Relaxed structures: Nb

In pure Nb, every Nb atom was replaced by Ti or Ta. Each began in the structure of Nb, and the atoms and the lattice relaxed within its symmetry.

Nb (Fd-3m), relaxed in r2SCAN (VASP):
{"group": "Fd-3m", "origin": 2, "cell": {"a": 7.655}, "sites": [["Nb", "8a", 0.125, 0.125, 0.125], ["Nb", "16d", 0, 0, 0.5]]}

Nb (Fd-3m), relaxed in PBEsol (VASP):
{"group": "Fd-3m", "origin": 2, "cell": {"a": 7.59}, "sites": [["Nb", "8a", 0.125, 0.125, 0.125], ["Nb", "16d", 0, 0, 0.5]]}

Nb (Fd-3m), relaxed in AM05 (Quantum ESPRESSO):
{"group": "Fd-3m", "origin": 2, "cell": {"a": 7.595}, "sites": [["Nb", "8a", 0.125, 0.125, 0.125], ["Nb", "16d", 0, 0, 0.5]]}

Nb (Fd-3m), relaxed in TM (VASP):
{"group": "Fd-3m", "origin": 2, "cell": {"a": 7.633}, "sites": [["Nb", "8a", 0.125, 0.125, 0.125], ["Nb", "16d", 0, 0, 0.5]]}

Nb (Fd-3m), relaxed in revTPSS (VASP):
{"group": "Fd-3m", "origin": 2, "cell": {"a": 7.619}, "sites": [["Nb", "8a", 0.125, 0.125, 0.125], ["Nb", "16d", 0, 0, 0.5]]}

Nb (Fd-3m), relaxed in HSE06 (VASP):
{"group": "Fd-3m", "origin": 2, "cell": {"a": 7.615}, "sites": [["Nb", "8a", 0.125, 0.125, 0.125], ["Nb", "16d", 0, 0, 0.5]]}

Nb (Fd-3m), relaxed in HSEsol (VASP):
{"group": "Fd-3m", "origin": 2, "cell": {"a": 7.567}, "sites": [["Nb", "8a", 0.125, 0.125, 0.125], ["Nb", "16d", 0, 0, 0.5]]}

Nb (Fd-3m), relaxed in BLYP (SIESTA):
{"group": "Fd-3m", "origin": 2, "cell": {"a": 7.786}, "sites": [["Nb", "8a", 0.125, 0.125, 0.125], ["Nb", "16d", 0, 0, 0.5]]}

Ti (Fd-3m), spin-polarized, unstable to distortion according to a learned potential, relaxed in r2SCAN (VASP):
{"group": "Fd-3m", "origin": 2, "cell": {"a": 7.581}, "sites": [["Ti", "8a", 0.125, 0.125, 0.125], ["Ti", "16d", 0, 0, 0.5]]}

Ti (Fd-3m), spin-polarized, unstable to distortion according to a learned potential, relaxed in PBEsol (VASP):
{"group": "Fd-3m", "origin": 2, "cell": {"a": 7.468}, "sites": [["Ti", "8a", 0.125, 0.125, 0.125], ["Ti", "16d", 0, 0, 0.5]]}

Ti (Fd-3m), spin-polarized, unstable to distortion according to a learned potential, relaxed in AM05 (Quantum ESPRESSO):
{"group": "Fd-3m", "origin": 2, "cell": {"a": 7.493}, "sites": [["Ti", "8a", 0.125, 0.125, 0.125], ["Ti", "16d", 0, 0, 0.5]]}

Ti (Fd-3m), spin-polarized, unstable to distortion according to a learned potential, relaxed in revTPSS (VASP):
{"group": "Fd-3m", "origin": 2, "cell": {"a": 7.519}, "sites": [["Ti", "8a", 0.125, 0.125, 0.125], ["Ti", "16d", 0, 0, 0.5]]}

Ta (Fd-3m), relaxed in r2SCAN (VASP):
{"group": "Fd-3m", "origin": 2, "cell": {"a": 7.647}, "sites": [["Ta", "8a", 0.125, 0.125, 0.125], ["Ta", "16d", 0, 0, 0.5]]}

Ta (Fd-3m), relaxed in PBEsol (VASP):
{"group": "Fd-3m", "origin": 2, "cell": {"a": 7.596}, "sites": [["Ta", "8a", 0.125, 0.125, 0.125], ["Ta", "16d", 0, 0, 0.5]]}

Ta (Fd-3m), relaxed in AM05 (Quantum ESPRESSO):
{"group": "Fd-3m", "origin": 2, "cell": {"a": 7.593}, "sites": [["Ta", "8a", 0.125, 0.125, 0.125], ["Ta", "16d", 0, 0, 0.5]]}

Ta (Fd-3m), relaxed in TM (VASP):
{"group": "Fd-3m", "origin": 2, "cell": {"a": 7.623}, "sites": [["Ta", "8a", 0.125, 0.125, 0.125], ["Ta", "16d", 0, 0, 0.5]]}

Ta (Fd-3m), relaxed in revTPSS (VASP):
{"group": "Fd-3m", "origin": 2, "cell": {"a": 7.604}, "sites": [["Ta", "8a", 0.125, 0.125, 0.125], ["Ta", "16d", 0, 0, 0.5]]}

Ta (Fd-3m), relaxed in HSE06 (VASP):
{"group": "Fd-3m", "origin": 2, "cell": {"a": 7.617}, "sites": [["Ta", "8a", 0.125, 0.125, 0.125], ["Ta", "16d", 0, 0, 0.5]]}

Ta (Fd-3m), relaxed in HSEsol (VASP):
{"group": "Fd-3m", "origin": 2, "cell": {"a": 7.566}, "sites": [["Ta", "8a", 0.125, 0.125, 0.125], ["Ta", "16d", 0, 0, 0.5]]}

Ta (Fd-3m), relaxed in BLYP (SIESTA):
{"group": "Fd-3m", "origin": 2, "cell": {"a": 7.743}, "sites": [["Ta", "8a", 0.125, 0.125, 0.125], ["Ta", "16d", 0, 0, 0.5]]}
